Relaxed structures: Zr2MoN3

One point defect at a time was put into Zr2MoN3: N vacancy (site 2 of 4); Zr vacancy (site 1 of 2); Mo vacancy. The perfect cell has 36 atoms. Its lattice was held, and the atoms relaxed.

A neutral N vacancy (site 2 of 4) in Zr2MoN3 (C2/m), 36-atom cell, relaxed in r2SCAN:
35
Lattice="-2.6048 0 7.207 6.1675 -4.604 -0.1413 6.1675 4.604 -0.1413" pbc="T T T"
N 6.163 -3.059 -0.127
N 6.191 0 -0.139
N 6.163 3.059 -0.127
Mo 8.219 0 0.848
N 9.75 -1.54 0.876
N 9.75 1.54 0.876
Mo 2.015 -1.537 0.974
N 3.582 0 0.997
Zr 11.396 0 1.035
Mo 2.015 1.537 0.974
Zr 5.267 -1.526 1.206
Zr 5.267 1.526 1.206
N 7.343 -1.546 2.144
N 7.343 1.546 2.144
N 1.167 0 2.298
Zr 3.2 -3.031 3.24
Zr 3.206 0 3.247
Zr 3.2 3.031 3.24
N 10.981 0 3.352
N 4.874 -1.535 3.465
N 4.874 1.535 3.465
Zr 6.51 -3.07 3.686
Zr 6.525 0 3.677
Zr 6.51 3.07 3.686
N 2.378 -1.498 4.762
N 2.378 1.498 4.762
Zr 4.482 -1.532 5.716
Zr 4.482 1.532 5.716
Mo 7.742 -1.608 5.936
Zr -1.728 0 5.89
N 6.214 0 5.894
Mo 7.742 1.608 5.936
N -0.034 -1.523 6.056
Mo 1.538 0 6.084
N -0.034 1.523 6.056

A neutral N vacancy (site 2 of 4) in Zr2MoN3 (C2/m), 36-atom cell, relaxed in PBEsol:
35
Lattice="-2.5623 0 7.1581 6.1059 -4.5719 -0.1263 6.1059 4.5719 -0.1263" pbc="T T T"
N 6.099 -3.04 -0.119
N 6.128 0 -0.125
N 6.099 3.04 -0.119
N 9.646 -1.531 0.887
Mo 8.131 0 0.856
N 9.646 1.531 0.887
Mo 1.989 -1.525 0.968
N 3.542 0 0.995
Mo 1.989 1.525 0.968
Zr 11.287 0 1.066
Zr 5.218 -1.517 1.221
Zr 5.218 1.517 1.221
N 7.278 -1.534 2.141
N 7.278 1.534 2.141
N 1.161 0 2.275
Zr 3.18 -3.011 3.236
Zr 3.182 0 3.244
Zr 3.18 3.011 3.236
N 10.881 0 3.353
N 4.834 -1.519 3.454
N 4.834 1.519 3.454
Zr 6.451 -3.048 3.667
Zr 6.477 0 3.669
Zr 6.451 3.048 3.667
N 2.365 -1.493 4.75
N 2.365 1.493 4.75
Zr 4.453 -1.524 5.685
Zr 4.453 1.524 5.685
Zr -1.696 0 5.838
Mo 7.676 -1.603 5.932
N 6.173 0 5.881
Mo 7.676 1.603 5.932
N -0.011 -1.506 6.027
N -0.011 1.506 6.027
Mo 1.547 0 6.058

A neutral Zr vacancy (site 1 of 2) in Zr2MoN3 (C2/m), 36-atom cell, relaxed in r2SCAN:
35
Lattice="-2.6048 0 7.207 6.1675 -4.604 -0.1413 6.1675 4.604 -0.1413" pbc="T T T"
N 6.177 -3.06 -0.142
N 6.177 3.06 -0.142
N 9.764 -1.541 0.88
Mo 8.169 0 0.86
N 9.764 1.541 0.88
Mo 2.05 -1.522 0.956
N 3.636 0 1.01
Mo 2.05 1.522 0.956
Zr 11.437 0 1.09
Zr 5.298 -1.54 1.241
Zr 5.298 1.54 1.241
N 7.36 -1.618 2.087
N 7.36 1.618 2.087
N 1.179 0 2.308
Zr 3.126 -3.095 3.264
Zr 3.241 0 3.252
Zr 3.126 3.095 3.264
N 4.785 -1.603 3.419
N 4.785 1.603 3.419
Zr 6.488 -3.001 3.646
N -1.31 0 3.625
Zr 6.488 3.001 3.646
N 8.568 0 4.717
N 2.37 -1.563 4.778
N 2.37 1.563 4.778
Zr 4.51 -1.503 5.67
Zr 4.51 1.503 5.67
Zr -1.684 0 5.882
N -0.012 -1.561 6.045
Mo 7.705 -1.494 5.968
N 6.164 0 5.998
Mo 7.705 1.494 5.968
N -0.012 1.561 6.045
Mo 1.54 0 6.074
N 3.578 0 7.062

A neutral Zr vacancy (site 1 of 2) in Zr2MoN3 (C2/m), 36-atom cell, relaxed in PBEsol:
35
Lattice="-2.5623 0 7.1581 6.1059 -4.5719 -0.1263 6.1059 4.5719 -0.1263" pbc="T T T"
Mo 2.026 -1.51 0.947
N 9.662 -1.53 0.895
Mo 8.082 0 0.871
Mo 2.026 1.51 0.947
N 9.662 1.53 0.895
N 3.589 0 1.004
Zr 11.327 0 1.114
Zr 5.246 -1.526 1.253
Zr 5.246 1.526 1.253
N 7.294 -1.599 2.087
N 7.294 1.599 2.087
N 1.176 0 2.286
Zr 3.215 0 3.247
Zr 3.109 -3.073 3.263
Zr 3.109 3.073 3.263
N 4.752 -1.581 3.413
N 4.752 1.581 3.413
Zr 6.435 -2.979 3.633
N -1.287 0 3.596
Zr 6.435 2.979 3.633
N 8.478 0 4.706
N 2.359 -1.544 4.765
N 2.359 1.544 4.765
Zr 4.477 -1.501 5.643
Zr 4.477 1.501 5.643
Zr -1.659 0 5.829
N 0.009 -1.547 6.014
Mo 7.648 -1.486 5.954
N 6.118 0 5.982
N 0.009 1.547 6.014
Mo 7.648 1.486 5.954
Mo 1.545 0 6.05
N 3.554 -3.037 7.031
N 3.557 0 7.022
N 3.554 3.037 7.031

A neutral Mo vacancy in Zr2MoN3 (C2/m), 36-atom cell, relaxed in r2SCAN:
35
Lattice="-2.6048 0 7.207 6.1675 -4.604 -0.1413 6.1675 4.604 -0.1413" pbc="T T T"
N 3.649 -2.967 1.017
Mo 2.045 -1.499 1.016
N 3.613 0 1.01
Mo 2.045 1.499 1.016
N 3.649 2.967 1.017
Zr 11.356 0 1.058
Zr 5.33 -1.509 1.196
Zr 5.33 1.509 1.196
N 7.33 -1.672 2.229
N 7.33 1.672 2.229
N 1.164 0 2.303
Zr 3.189 -3.033 3.185
Zr 3.189 3.033 3.185
Zr 3.214 0 3.262
N 10.983 0 3.307
N 4.856 -1.544 3.477
N 4.856 1.544 3.477
Zr 6.555 0 3.602
Zr 6.502 -3.085 3.695
Zr 6.502 3.085 3.695
N 8.554 0 4.601
N 2.386 -1.547 4.781
N 2.386 1.547 4.781
Zr 4.513 -1.482 5.757
N 6.169 0 5.778
Zr 4.513 1.482 5.757
Zr -1.725 0 5.858
Mo 7.682 -1.518 5.969
Mo 7.682 1.518 5.969
N -0.035 -1.529 6.074
Mo 1.524 0 6.093
N -0.035 1.529 6.074
N 3.472 0 6.981
N 3.556 -3.077 7.059
N 3.556 3.077 7.059

A neutral Mo vacancy in Zr2MoN3 (C2/m), 36-atom cell, relaxed in PBEsol:
35
Lattice="-2.5623 0 7.1581 6.1059 -4.5719 -0.1263 6.1059 4.5719 -0.1263" pbc="T T T"
N 3.602 -2.943 1.009
Mo 2.017 -1.495 1.007
N 3.57 0 1.011
Mo 2.017 1.495 1.007
N 3.602 2.943 1.009
Zr 11.252 0 1.088
Zr 5.277 -1.501 1.207
Zr 5.277 1.501 1.207
N 7.266 -1.655 2.221
N 7.266 1.655 2.221
N 1.159 0 2.282
Zr 3.169 -3.019 3.182
Zr 3.169 3.019 3.182
Zr 3.191 0 3.262
N 10.886 0 3.316
N 4.819 -1.526 3.463
N 4.819 1.526 3.463
Zr 6.502 0 3.587
Zr 6.441 -3.064 3.679
Zr 6.441 3.064 3.679
N 8.479 0 4.605
N 2.37 -1.536 4.768
N 2.37 1.536 4.768
Zr 4.479 -1.475 5.724
Zr 4.479 1.475 5.724
Zr -1.691 0 5.809
N 6.133 0 5.767
N -0.011 -1.519 6.044
Mo 7.625 -1.507 5.956
N -0.011 1.519 6.044
Mo 7.625 1.507 5.956
Mo 1.524 0 6.067
N 3.536 -3.056 7.027
N 3.45 0 6.951
N 3.536 3.056 7.027
